Tetragonal Gd2YO2 from first principles

Gd2YO2 was modelled from Gd2BiO2 (I4/mmm) by replacing Bi by Y.

Structure relaxed by PBEsol in the program VASP. Relaxed separately: the machine-learned potential MACE-MPA-0.

Computing times, on virtual CPUs of a shared server
Method | k-points | One run
PBEsol (VASP) | 10×10×10 | 5.6 min on 16 CPUs
MACE-MPA-0 | n/a | under 1 s on 1 CPU
One run is the wall time to compute the 5-atom cell from scratch, at fixed geometry with those k-points, plus any analysis of its bands, orbitals and charges, which differs between methods.

The density of states is a broadened average over interpolated bands, and can be 20% or more from the value at the Fermi level itself. PBEsol: Without U the 4f levels lie too near the Fermi level. The spins were started parallel, and another order may lie lower.

Tetragonal, I4/mmm (No. 139), with a = 3.869 Å, c = 16.420 Å
O 4d (0, 1/2, 1/4)
Gd 4e (0, 0, 0.3186)
Y 2a (0, 0, 0)

Property | PBEsol | MACE-MPA-0
Formation energy (eV/atom) | −2.200 | −2.240
Spin moment per atom (μB) | 2.89 | n/a
Volume per atom (Å³) | 24.58 | 25.67
Bulk modulus (GPa) | n/a | 60
Density of states at E_F (states/eV per atom) | 1.05 | n/a

It has no band gap in PBEsol.

At 0 K, MACE-MPA-0 finds no imaginary vibration in a supercell of 20 atoms.